Computed properties of Cu4Cd2HfSnS8 (Amm2)

This crystal was derived from Cu2CdSnS4 (I-42m) by replacing 50% of the Sn by Hf in an ordered pattern.

How was it computed?
Structure relaxed by HSE06 in the program VASP. Relaxed separately: r2SCAN (VASP) and the machine-learned potential MACE-MPA-0.

Computing times, on virtual CPUs of a shared Intel Xeon server
Method | k-points | One run
HSE06 (VASP) | 3×3×3 | not given
r2SCAN (VASP) | 4×4×4 | not given
TPSS (VASP) | 4×4×4 | not given
TASK (GPAW) | 4×4×4 | 8.7 min on 2 CPUs
M08-SO (VASP) | 3×3×2 | not given
MACE-MPA-0 | n/a | under 1 s on 1 CPU
One run is the wall time to compute the 16-atom cell from scratch, at fixed geometry with those k-points, plus any analysis of its bands, orbitals and charges, which differs between methods. Semilocal runs correct the energies, forces and stresses of HSE06 (VASP) for a coarse k-mesh, and a single run's time leaves them out.

The formation energy's elemental references include the S8 molecule. The HSE06 k-mesh is coarse, which can put its gap about 0.05 eV off.

Where are the atoms?
The crystal is orthorhombic (Amm2). Its primitive cell in fractional coordinates:
a, b, c = 6.73, 6.73, 7.959 Å; α, β, γ = 90°, 90°, 72.49°
S 0.1259 0.6044 0
S 0.6243 0.1031 0.5
S 0.137 0.137 0.2606
S 0.6341 0.6341 0.7617
S 0.6044 0.1259 0
S 0.1031 0.6243 0.5
S 0.6341 0.6341 0.2383
S 0.137 0.137 0.7394
Cu 0.9993 0.5008 0.2498
Cu 0.5008 0.9993 0.7502
Cu 0.5008 0.9993 0.2498
Cu 0.9993 0.5008 0.7502
Cd 0.0004 0.0004 0
Cd 0.5002 0.5002 0.5
Hf 0.4993 0.4993 0
Sn 0.0001 0.0001 0.5

What does the calculation predict?
Band gap (eV): HSE06 gives 1.70, r2SCAN gives 0.73
Formation energy (eV/atom): HSE06 gives −0.707, r2SCAN gives −0.724, MACE-MPA-0 gives −0.589
Volume per atom (Å³): HSE06 gives 21.49, r2SCAN gives 21.14, MACE-MPA-0 gives 21.72
Bulk modulus (GPa): MACE-MPA-0 gives 62

In HSE06 the gap is direct in this ordered cell; the valence edge is mainly Cu d and S p. M08-SO typically makes a semiconductor's gap 1.7 eV too wide. The hybrid M08-SO in the program VASP disagrees on the band gap, giving 3.96 eV.

What is known of its stability?
At 0 K, MACE-MPA-0 finds no imaginary vibration in a supercell of 64 atoms.